Relaxed structures: YV6Sn6

The amount of In in YV6Sn6 was varied, by putting it in place of one Sn atom (6-fold site) in cells of 39 and 13 atoms. In each cell the atoms and the lattice relaxed.

YV6Sn6 (P6/mmm), relaxed in LDA (Quantum ESPRESSO):
{"group": "P6/mmm", "cell": {"a": 5.385, "c": 9.059}, "sites": [["Sn", "2c", "1/3", "2/3", 0], ["Sn", "2d", "1/3", "2/3", 0.5], ["Sn", "2e", 0, 0, 0.3292], ["V", "6i", 0, 0.5, 0.2487], ["Y", "1a", 0, 0, 0]]}

YV6Sn6 (P6/mmm), relaxed in HSE06 (our DFT code):
{"group": "P6/mmm", "cell": {"a": 5.438, "c": 9.206}, "sites": [["Sn", "2c", "1/3", "2/3", 0], ["Sn", "2d", "1/3", "2/3", 0.5], ["Sn", "2e", 0, 0, 0.3287], ["V", "6i", 0, 0.5, 0.2484], ["Y", "1a", 0, 0, 0]]}

In substituting for Sn (6-fold site) in YV6Sn6 (P6/mmm), 5.56% In, relaxed in r2SCAN (our DFT code):
{"group": "P-62m", "cell": {"a": 9.479, "c": 9.245}, "sites": [["In", "1a", 0, 0, 0], ["Sn", "1b", 0, 0, 0.5], ["Sn", "2c", "1/3", "2/3", 0], ["Sn", "2d", "1/3", "2/3", 0.5], ["Sn", "3f", 0, 0.6703, 0], ["Sn", "3g", 0, 0.666, 0.5], ["Sn", "6i", 0, 0.3332, 0.3281], ["V", "6i", 0, 0.8331, 0.2503], ["V", "12l", 0.1664, 0.6664, 0.2485], ["Y", "3f", 0, 0.3349, 0]]}

In substituting for Sn (6-fold site) in YV6Sn6 (P6/mmm), 5.56% In, relaxed in PBEsol (our DFT code):
{"group": "P-62m", "cell": {"a": 9.406, "c": 9.166}, "sites": [["In", "1a", 0, 0, 0], ["Sn", "1b", 0, 0, 0.5], ["Sn", "2c", "1/3", "2/3", 0], ["Sn", "2d", "1/3", "2/3", 0.5], ["Sn", "3f", 0, 0.33, 0], ["Sn", "3g", 0, 0.334, 0.5], ["Sn", "6i", 0, 0.6667, 0.3287], ["V", "6i", 0, 0.1668, 0.2501], ["V", "12l", 0.1664, 0.5, 0.2484], ["Y", "3f", 0, 0.6653, 0]]}

In substituting for Sn (6-fold site) in YV6Sn6 (P6/mmm), 5.56% In, relaxed in r2SCAN+SOC (our DFT code):
{"group": "P-62m", "cell": {"a": 9.476, "c": 9.244}, "sites": [["In", "1a", 0, 0, 0], ["Sn", "1b", 0, 0, 0.5], ["Sn", "2c", "1/3", "2/3", 0], ["Sn", "2d", "1/3", "2/3", 0.5], ["Sn", "3f", 0, 0.6703, 0], ["Sn", "3g", 0, 0.666, 0.5], ["Sn", "6i", 0, 0.3332, 0.3275], ["V", "6i", 0, 0.8332, 0.2504], ["V", "12l", 0.1664, 0.6664, 0.2486], ["Y", "3f", 0, 0.335, 0]]}

In substituting for Sn (6-fold site) in YV6Sn6 (P6/mmm), 5.56% In, relaxed in HSE06 (our DFT code):
{"group": "P-62m", "cell": {"a": 9.412, "c": 9.241}, "sites": [["In", "1a", 0, 0, 0], ["Sn", "1b", 0, 0, 0.5], ["Sn", "2c", "1/3", "2/3", 0], ["Sn", "2d", "1/3", "2/3", 0.5], ["Sn", "3f", 0, 0.6705, 0], ["Sn", "3g", 0, 0.6661, 0.5], ["Sn", "6i", 0, 0.3331, 0.3261], ["V", "6i", 0, 0.8329, 0.2505], ["V", "12l", 0.1662, 0.6663, 0.2484], ["Y", "3f", 0, 0.3353, 0]]}

In substituting for Sn (6-fold site) in YV6Sn6 (P6/mmm), 5.56% In, relaxed in LDA (CP2K):
{"group": "P-62m", "cell": {"a": 9.321, "c": 9.087}, "sites": [["In", "1a", 0, 0, 0], ["Sn", "1b", 0, 0, 0.5], ["Sn", "2c", "1/3", "2/3", 0], ["Sn", "2d", "1/3", "2/3", 0.5], ["Sn", "3f", 0, 0.67, 0], ["Sn", "3g", 0, 0.666, 0.5], ["Sn", "6i", 0, 0.3332, 0.3269], ["V", "6i", 0, 0.833, 0.2502], ["V", "12l", 0.1663, 0.6664, 0.2485], ["Y", "3f", 0, 0.3345, 0]]}

In substituting for Sn (6-fold site) in YV6Sn6 (P6/mmm), 16.7% In, relaxed in r2SCAN (our DFT code):
{"group": "P-6m2", "cell": {"a": 5.463, "c": 9.314}, "sites": [["In", "1c", "1/3", "2/3", 0], ["Sn", "1d", "1/3", "2/3", 0.5], ["Sn", "1e", "2/3", "1/3", 0], ["Sn", "1f", "2/3", "1/3", 0.5], ["Sn", "2g", 0, 0, 0.3227], ["V", "6n", 0.5003, 0.0005, 0.2504], ["Y", "1a", 0, 0, 0]]}

In substituting for Sn (6-fold site) in YV6Sn6 (P6/mmm), 16.7% In, relaxed in PBEsol (our DFT code):
{"group": "P-6m2", "cell": {"a": 5.422, "c": 9.217}, "sites": [["In", "1c", "1/3", "2/3", 0], ["Sn", "1d", "1/3", "2/3", 0.5], ["Sn", "1e", "2/3", "1/3", 0], ["Sn", "1f", "2/3", "1/3", 0.5], ["Sn", "2g", 0, 0, 0.3257], ["V", "6n", 0.5001, 0.0003, 0.2499], ["Y", "1a", 0, 0, 0]]}

In substituting for Sn (6-fold site) in YV6Sn6 (P6/mmm), 16.7% In, relaxed in LDA (Quantum ESPRESSO):
{"group": "P-6m2", "cell": {"a": 5.369, "c": 9.126}, "sites": [["In", "1c", "1/3", "2/3", 0], ["Sn", "1d", "1/3", "2/3", 0.5], ["Sn", "1e", "2/3", "1/3", 0], ["Sn", "1f", "2/3", "1/3", 0.5], ["Sn", "2g", 0, 0, 0.3247], ["V", "6n", 0.0001, 0.5, 0.2499], ["Y", "1a", 0, 0, 0]]}

In substituting for Sn (6-fold site) in YV6Sn6 (P6/mmm), 16.7% In, relaxed in r2SCAN+SOC (our DFT code):
{"group": "P-6m2", "cell": {"a": 5.461, "c": 9.312}, "sites": [["In", "1c", "1/3", "2/3", 0], ["Sn", "1d", "1/3", "2/3", 0.5], ["Sn", "1e", "2/3", "1/3", 0], ["Sn", "1f", "2/3", "1/3", 0.5], ["Sn", "2g", 0, 0, 0.3223], ["V", "6n", 0.5003, 0.0005, 0.2504], ["Y", "1a", 0, 0, 0]]}

In substituting for Sn (6-fold site) in YV6Sn6 (P6/mmm), 16.7% In, relaxed in HSE06 (our DFT code):
{"group": "P-6m2", "cell": {"a": 5.423, "c": 9.329}, "sites": [["In", "1c", "1/3", "2/3", 0], ["Sn", "1d", "1/3", "2/3", 0.5], ["Sn", "1e", "2/3", "1/3", 0], ["Sn", "1f", "2/3", "1/3", 0.5], ["Sn", "2g", 0, 0, 0.3184], ["V", "6n", 0.501, 0.0019, 0.2506], ["Y", "1a", 0, 0, 0]]}
